Relaxed structures: LaYMnRh2

The La and Y atoms of LaYMnRh2 were arranged in different patterns on the sites that they share. All patterns used one cell of 10 atoms with 4 of these sites, and the atoms and the lattice relaxed.

LaYMnRh2 (Pmmm), spin-polarized, relaxed in r2SCAN (VASP):
{"group": "Pmmm", "cell": {"a": 4.199, "b": 5.963, "c": 8.534}, "sites": [["La", "2q", 0, 0, 0.2977], ["Mn", "1b", 0.5, 0, 0], ["Mn", "1g", 0, 0.5, 0.5], ["Rh", "2m", 0, 0.2644, 0], ["Rh", "2p", 0.5, 0.2462, 0.5], ["Y", "2t", 0.5, 0.5, 0.1986]]}

LaYMnRh2 (Pmmm), spin-polarized, relaxed in PBEsol (VASP):
{"group": "Pmmm", "cell": {"a": 4.132, "b": 5.764, "c": 8.482}, "sites": [["La", "2q", 0, 0, 0.2978], ["Mn", "1b", 0.5, 0, 0], ["Mn", "1g", 0, 0.5, 0.5], ["Rh", "2m", 0, 0.2601, 0], ["Rh", "2p", 0.5, 0.2487, 0.5], ["Y", "2t", 0.5, 0.5, 0.1991]]}

LaYMnRh2 (Imm2), spin-polarized, relaxed in r2SCAN (VASP):
{"group": "Imm2", "cell": {"a": 4.2, "b": 5.958, "c": 8.531}, "sites": [["La", "2a", 0, 0, 0.7018], ["Mn", "2b", 0, 0.5, 0.506], ["Rh", "4d", 0, 0.2589, 0.9966], ["Y", "2a", 0, 0, 0.299]]}

LaYMnRh2 (Imm2), spin-polarized, relaxed in PBEsol (VASP):
{"group": "Imm2", "cell": {"a": 4.129, "b": 5.759, "c": 8.49}, "sites": [["La", "2a", 0, 0, 0.7015], ["Mn", "2b", 0, 0.5, 0.5048], ["Rh", "4d", 0, 0.2554, 0.9974], ["Y", "2a", 0, 0, 0.2988]]}

LaYMnRh2 (Pmmn), spin-polarized, relaxed in r2SCAN (VASP):
{"group": "Pmmn", "origin": 2, "cell": {"a": 4.175, "b": 5.952, "c": 8.583}, "sites": [["La", "2a", 0.25, 0.25, 0.5529], ["Mn", "2b", 0.25, 0.75, 0.7646], ["Rh", "4e", 0.25, 0.5104, 0.2428], ["Y", "2a", 0.25, 0.25, 0.9534]]}

LaYMnRh2 (Pmmn), spin-polarized, relaxed in PBEsol (VASP):
{"group": "Pmmn", "origin": 2, "cell": {"a": 4.112, "b": 5.751, "c": 8.53}, "sites": [["La", "2a", 0.25, 0.25, 0.55], ["Mn", "2b", 0.25, 0.75, 0.7618], ["Rh", "4e", 0.25, 0.5063, 0.2428], ["Y", "2a", 0.25, 0.25, 0.9518]]}
